Computed properties of LaFe2Si2N (Cmmm)

This crystal was derived from LaMn2Ge2N (P4/mmm) by replacing Ge by Si, then replacing Mn by Fe.

Method
The geometry is from PBEsol (VASP, 520 eV cutoff) under symmetry constraints. Single-point runs followed with r2SCAN (VASP) and r2SCAN-L (VASP).

Computing times, on virtual CPUs of a shared Intel Xeon server
Method | k-points | One run
PBEsol (VASP) | 7×7×7 | not given
r2SCAN (VASP) | 7×7×7 | not given
r2SCAN-L (VASP) | 7×7×7 | not given
HSE06 (VASP) | 4×4×4 | not given
PBEsol+DMFT (w2dynamics) | 10×10×8 | 6.8 min on 8 CPUs
One run is the wall time to compute the 12-atom cell from scratch, at fixed geometry with those k-points, plus any analysis of its bands, orbitals and charges, which differs between methods. DMFT's k-points and times are for primitive cells, which can have fewer atoms, and one run covers its bands and all the iterations of its loop.

A machine-learned potential finds that this structure, once disturbed, distorts and gains at least 9 meV per atom. r2SCAN-L is an orbital-free form of r2SCAN, which takes the density's Laplacian in place of the kinetic energy density. The density of states is a broadened average over interpolated bands, and can be 20% or more from the value at the Fermi level itself. Bulk LaFe2Si2N was computed with one antiparallel order, which can lower its symmetry. At its relaxed geometry under PBEsol, the parallel order ends about 70 meV per magnetic atom lower, so the moment, gap and stability given are not the ground state's.

Structure
data_LaFe2Si2N
_symmetry_space_group_name_H-M 'Cmmm'
_symmetry_Int_Tables_number 65
_cell_length_a 5.515
_cell_length_b 5.612
_cell_length_c 5.237
_cell_angle_alpha 90
_cell_angle_beta 90
_cell_angle_gamma 90
loop_
_atom_site_label
_atom_site_fract_x
_atom_site_fract_y
_atom_site_fract_z
N1 0 0 0.5
Fe1 0.25 0.25 0.5
Si1 0 0.5 0.2345
La1 0 0 0

Stability
The machine-learned potential MACE-MPA-0 relaxes the crystal into a higher symmetry, or very nearly so.

Properties
Formation energy (eV/atom): PBEsol gives −0.585
Volume per atom (Å³): PBEsol gives 13.51
Density of states within 0.4 eV of E_F (states/eV per atom): PBEsol gives 0.87, r2SCAN gives 0.60, r2SCAN-L gives 0.73

It has no band gap in PBEsol, and the states at the Fermi level are mainly Fe d. Dynamical mean-field theory (PBEsol+DMFT in w2dynamics; U = 7.2 eV and J = 0.82 eV on Fe d; a static U of 6 eV on N p; no 4f states) describes the paramagnet at 600 K. Such results depend on U and J, and some true Mott insulators stay metals. The paramagnet is a metal whose quasiparticles are damped, so its mass enhancement is rough. It has a mass enhancement of 2.2 and unscreened d moments of up to 1.0 μB.